Relaxed structures: Ti4TaGe3

In Ti4TaGe3, one Ge atom in 12 (next to 2 Ge and 8 Ti) was replaced by Al or As. All runs used one cell of 32 atoms, in which the atoms and the lattice relaxed.

Ti4TaGe3 (C2/c), relaxed in r2SCAN:
{"group": "C2/c", "cell": {"a": 11.25, "b": 9.995, "c": 5.166, "beta": 117.32}, "sites": [["Ge", "4e", 0, 0, 0.75], ["Ge", "8f", 0.1654, 0.3346, 0.1654], ["Ta", "4e", 0, 0.5, 0.75], ["Ti", "8f", 0.0766, 0.2214, 0.5765], ["Ti", "8f", 0.2214, 0.0766, 0.2213]]}

Ti4TaGe3 (started in C2/c), relaxed in PBEsol (doubtful: it relaxed to a cell whose proportions differ from the given one's by over 8%):
{"group": "I4/mcm", "cell": {"a": 9.944, "c": 5.104}, "sites": [["Ge", "4a", 0, 0, 0.25], ["Ge", "8h", 0.1661, 0.3339, 0], ["Ta", "4b", 0, 0.5, 0.25], ["Ti", "16k", 0.0761, 0.2211, 0.5]]}

Ti4TaGe3 (C2/c), relaxed in HSE06:
{"group": "C2/c", "cell": {"a": 11.215, "b": 9.95, "c": 5.177, "beta": 117.48}, "sites": [["Ge", "4e", 0, 0, 0.25], ["Ge", "8f", 0.1651, 0.3349, 0.1652], ["Ta", "4e", 0, 0.4999, 0.75], ["Ti", "8f", 0.077, 0.2218, 0.577], ["Ti", "8f", 0.2218, 0.077, 0.2218]]}

Al substituting for Ge (next to 2 Ge and 8 Ti) in Ti4TaGe3 (C2/c), 1 in 12, relaxed in r2SCAN:
32
Lattice="-5.0075 5.0068 2.5795 5.0075 5.0068 2.5795 0 0.0016 -10.3212" pbc="T T T"
Ge 0 0.006 -8.988
Ti 2.799 4.243 -7.752
Ti 0.778 2.241 -7.741
Ge -1.654 3.358 -7.739
Ta 0 5.014 -6.451
Ti -0.777 2.234 -5.155
Ge 1.653 3.356 -5.163
Ti -2.776 4.234 -5.165
Ti 2.769 5.789 -5.164
Ge -1.654 6.665 -5.159
Ti 0.769 7.808 -5.172
Ta 0 5.008 -3.871
Al 5.005 5.008 -3.871
Ti 0.769 2.208 -2.571
Ge -1.654 3.351 -2.583
Ti 2.769 4.226 -2.579
Ti -2.776 5.782 -2.577
Ge 1.653 6.66 -2.58
Ti -0.777 7.781 -2.587
Ta 0 5.002 -1.292
Ti -0.771 2.214 -0.011
Ge 1.655 3.352 0.001
Ti -2.792 4.235 0.011
Ti 2.799 5.773 0.01
Ge -1.654 6.658 -0.004
Ti 0.778 7.774 -0.002
Ge 0 10.01 1.246
Ge -5.005 5.007 1.289
Ta -0.001 5.007 1.289
Ti -2.792 5.779 2.568
Ge 1.655 6.662 2.577
Ti -0.771 7.8 2.59

Al substituting for Ge (next to 2 Ge and 8 Ti) in Ti4TaGe3 (C2/c), 1 in 12, relaxed in PBEsol (doubtful: it relaxed to a cell whose proportions differ from the given one's by over 8%):
32
Lattice="-4.9809 4.9806 2.5508 4.9809 4.9806 2.5508 0 0.0009 -10.2048" pbc="T T T"
Ge 0 0.006 -8.891
Ti 0.77 2.229 -7.658
Ge -1.652 3.332 -7.653
Ti 2.787 4.225 -7.663
Ta 0 4.986 -6.378
Ti -0.767 2.222 -5.093
Ge 1.652 3.331 -5.104
Ti -2.761 4.215 -5.111
Ti 2.753 5.754 -5.11
Ge -1.652 6.636 -5.102
Ti 0.76 7.769 -5.111
Ta 0 4.981 -3.827
Al 4.978 4.981 -3.827
Ge -1.652 3.326 -2.552
Ti -0.767 7.74 -2.562
Ti 0.76 2.193 -2.543
Ti 2.753 4.208 -2.545
Ti -2.761 5.747 -2.543
Ge 1.652 6.632 -2.55
Ta 0 4.976 -1.276
Ti -0.762 2.199 -0.011
Ge 1.653 3.327 0.002
Ti -2.78 4.218 0.01
Ti 2.787 5.738 0.009
Ge -1.652 6.63 -0.002
Ti 0.77 7.733 0.003
Ge 0 9.957 1.236
Ge -4.979 4.981 1.275
Ta -0.001 4.981 1.275
Ti -2.78 5.744 2.54
Ge 1.653 6.635 2.549
Ti -0.762 7.762 2.561

Al substituting for Ge (next to 2 Ge and 8 Ti) in Ti4TaGe3 (C2/c), 1 in 12, relaxed in HSE06:
32
Lattice="-4.9858 4.9848 2.5839 4.9858 4.9848 2.5839 0 0.0022 -10.3401" pbc="T T T"
Ge 0 0.005 -9.01
Ti 0.779 2.233 -7.756
Ti 2.782 4.218 -7.77
Ge -1.644 3.344 -7.749
Ta 0.001 4.991 -6.462
Ti -0.777 2.228 -5.165
Ge 1.645 3.343 -5.173
Ti -2.762 4.212 -5.174
Ti 2.755 5.767 -5.175
Ge -1.645 6.633 -5.165
Ti 0.772 7.768 -5.187
Ta 0.003 4.986 -3.879
Al 4.983 4.986 -3.879
Ti 0.772 2.204 -2.571
Ge -1.645 3.339 -2.592
Ti 2.755 4.205 -2.582
Ti -2.762 5.76 -2.583
Ge 1.645 6.63 -2.585
Ti -0.777 7.744 -2.592
Ta 0.001 4.981 -1.295
Ti -0.774 2.208 -0.013
Ge 1.644 3.34 0.001
Ti -2.775 4.21 0.013
Ti 2.782 5.755 0.013
Ge -1.644 6.628 -0.008
Ti 0.779 7.739 -0.002
Ge -4.983 4.985 1.291
Ta -0.005 4.985 1.291
Ge 0 9.967 1.253
Ti -2.775 5.76 2.57
Ge 1.644 6.63 2.582
Ti -0.774 7.762 2.596

As substituting for Ge (next to 2 Ge and 8 Ti) in Ti4TaGe3 (C2/c), 1 in 12, relaxed in r2SCAN:
32
Lattice="-4.9928 4.9928 2.5861 4.9928 4.9928 2.5861 0 -0.0003 -10.3439" pbc="T T T"
Ti 0.758 2.2 -7.757
Ge -1.653 3.34 -7.759
Ti 2.774 4.227 -7.754
As 0.001 0 -6.465
Ta 0 4.991 -6.464
Ti -0.76 2.205 -5.177
Ge 1.652 3.34 -5.171
Ti -2.787 4.232 -5.166
Ti 2.792 5.749 -5.17
Ge -1.652 6.644 -5.173
Ti 0.764 7.766 -5.17
Ta -0.001 4.993 -3.879
Ge 0 9.981 -3.911
Ge 0 0.004 -3.846
Ti 0.764 2.22 -2.588
Ge -1.652 3.341 -2.585
Ti 2.792 4.236 -2.588
Ti -2.787 5.753 -2.591
Ge 1.652 6.645 -2.587
Ti -0.76 7.78 -2.58
Ge -0.001 0 -1.293
Ta 0 4.994 -1.293
Ti -0.762 2.215 0.006
Ge 1.652 3.341 -0.001
Ti -2.778 4.232 -0.006
Ti 2.774 5.758 -0.003
Ge -1.653 6.645 0.001
Ti 0.758 7.785 -0.001
Ta 0.001 4.993 1.293
Ti -2.778 5.754 2.592
Ge 1.652 6.645 2.587
Ti -0.762 7.771 2.58

As substituting for Ge (next to 2 Ge and 8 Ti) in Ti4TaGe3 (C2/c), 1 in 12, relaxed in PBEsol (doubtful: it relaxed to a cell whose proportions differ from the given one's by over 8%):
32
Lattice="-4.967 4.9669 2.5545 4.967 4.9669 2.5545 0 0.0003 -10.2186" pbc="T T T"
Ti 0.75 2.184 -7.66
Ge -1.651 3.316 -7.665
Ti 2.762 4.209 -7.661
As 0.001 0 -6.387
Ta 0 4.966 -6.386
Ti -0.753 2.189 -5.118
Ge 1.65 3.316 -5.107
Ti -2.778 4.214 -5.101
Ti 2.783 5.716 -5.104
Ge -1.65 6.617 -5.11
Ti 0.757 7.729 -5.108
Ge 0 9.929 -3.861
Ge 0 0.005 -3.803
Ta -0.001 4.967 -3.832
Ti 0.757 2.205 -2.556
Ge -1.65 3.317 -2.554
Ti 2.783 4.218 -2.56
Ti -2.778 5.72 -2.563
Ge 1.65 6.618 -2.557
Ti -0.753 7.745 -2.546
Ta 0 4.969 -1.278
Ti -0.754 2.2 0.007
Ge 1.651 3.317 -0.002
Ti -2.767 4.213 -0.006
Ti 2.762 5.725 -0.004
Ge -1.651 6.618 0
Ti 0.75 7.75 -0.004
Ta 0.001 4.967 1.277
Ge 4.966 4.967 1.277
Ti -0.754 7.734 2.547
Ti -2.767 5.721 2.56
Ge 1.651 6.617 2.556

As substituting for Ge (next to 2 Ge and 8 Ti) in Ti4TaGe3 (C2/c), 1 in 12, relaxed in HSE06:
32
Lattice="-4.9702 4.9704 2.591 4.9702 4.9704 2.591 0 -0.0014 -10.3615" pbc="T T T"
Ti 0.758 2.192 -7.768
Ge -1.642 3.328 -7.773
Ti 2.758 4.205 -7.766
As 0.001 -0.001 -6.476
Ta 0 4.97 -6.475
Ti -0.76 2.197 -5.188
Ge 1.641 3.328 -5.18
Ti -2.772 4.208 -5.174
Ti 2.777 5.727 -5.176
Ge -1.642 6.612 -5.182
Ti 0.763 7.727 -5.176
Ge 0 0.003 -3.856
Ta -0.003 4.97 -3.885
Ge 0 9.936 -3.914
Ti 0.763 2.212 -2.594
Ge -1.642 3.327 -2.587
Ti 2.777 4.212 -2.594
Ti -2.772 5.731 -2.596
Ge 1.641 6.611 -2.59
Ti -0.76 7.742 -2.582
Ge -0.001 0 -1.295
Ta 0 4.969 -1.295
Ti -0.761 2.208 0.007
Ge 1.643 3.328 0
Ti -2.763 4.21 -0.007
Ti 2.758 5.734 -0.004
Ge -1.642 6.611 0.003
Ti 0.758 7.747 -0.002
Ta 0.003 4.97 1.296
Ti -2.763 5.731 2.598
Ge 1.643 6.613 2.592
Ti -0.761 7.733 2.585
